Relaxed structures: CdS

Biaxial strain was applied to CdS in the (111) plane. Positive strain is tensile. The atoms and the rest of the lattice relaxed, so that the only stress is the imposed one.

CdS (F-43m), -0.75% biaxial strain in the (111) plane, relaxed in PBEsol (Quantum ESPRESSO):
{"group": "R3m", "cell": {"a": 4.095, "c": 10.17}, "sites": [["Cd", "3a", 0, 0, 0.9989], ["S", "3a", 0, 0, 0.751]]}

CdS (F-43m), -0.75% biaxial strain in the (111) plane, relaxed in PBE (GPAW):
{"group": "R3m", "cell": {"a": 4.152, "c": 10.31}, "sites": [["Cd", "3a", 0, 0, 0.001], ["S", "3a", 0, 0, 0.249]]}

CdS (F-43m), -0.75% biaxial strain in the (111) plane, relaxed in LDA (SIESTA):
{"group": "R3m", "cell": {"a": 4.05, "c": 10.067}, "sites": [["Cd", "3a", 0, 0, 0.9989], ["S", "3a", 0, 0, 0.7511]]}

CdS (F-43m), -1.5% biaxial strain in the (111) plane, relaxed in PBEsol (Quantum ESPRESSO):
{"group": "R3m", "cell": {"a": 4.064, "c": 10.243}, "sites": [["Cd", "3a", 0, 0, 0.0022], ["S", "3a", 0, 0, 0.2478]]}

CdS (F-43m), -1.5% biaxial strain in the (111) plane, relaxed in LDA (SIESTA):
{"group": "R3m", "cell": {"a": 4.019, "c": 10.141}, "sites": [["Cd", "3a", 0, 0, 0.0022], ["S", "3a", 0, 0, 0.2478]]}

CdS (F-43m), -2.25% biaxial strain in the (111) plane, relaxed in PBEsol (Quantum ESPRESSO):
{"group": "R3m", "cell": {"a": 4.033, "c": 10.313}, "sites": [["Cd", "3a", 0, 0, 0.9968], ["S", "3a", 0, 0, 0.7532]]}

CdS (F-43m), -2.25% biaxial strain in the (111) plane, relaxed in PBE (GPAW):
{"group": "R3m", "cell": {"a": 4.089, "c": 10.441}, "sites": [["Cd", "3a", 0, 0, 0.003], ["S", "3a", 0, 0, 0.247]]}

CdS (F-43m), -2.25% biaxial strain in the (111) plane, relaxed in LDA (SIESTA):
{"group": "R3m", "cell": {"a": 3.989, "c": 10.214}, "sites": [["Cd", "3a", 0, 0, 0.9967], ["S", "3a", 0, 0, 0.7533]]}

CdS (F-43m), -2.25% biaxial strain in the (111) plane, other dimensions held, relaxed in PBEsol (Quantum ESPRESSO):
{"group": "R3m", "cell": {"a": 4.033, "c": 10.106}, "sites": [["Cd", "3a", 0, 0, 0.9982], ["S", "3a", 0, 0, 0.7518]]}

CdS (F-43m), -2.25% biaxial strain in the (111) plane, other dimensions held, relaxed in PBE (GPAW):
{"group": "R3m", "cell": {"a": 4.089, "c": 10.247}, "sites": [["Cd", "3a", 0, 0, 0.0017], ["S", "3a", 0, 0, 0.2483]]}

CdS (F-43m), -2.25% biaxial strain in the (111) plane, other dimensions held, relaxed in LDA (SIESTA):
{"group": "R3m", "cell": {"a": 3.989, "c": 9.995}, "sites": [["Cd", "3a", 0, 0, 0.9982], ["S", "3a", 0, 0, 0.7518]]}
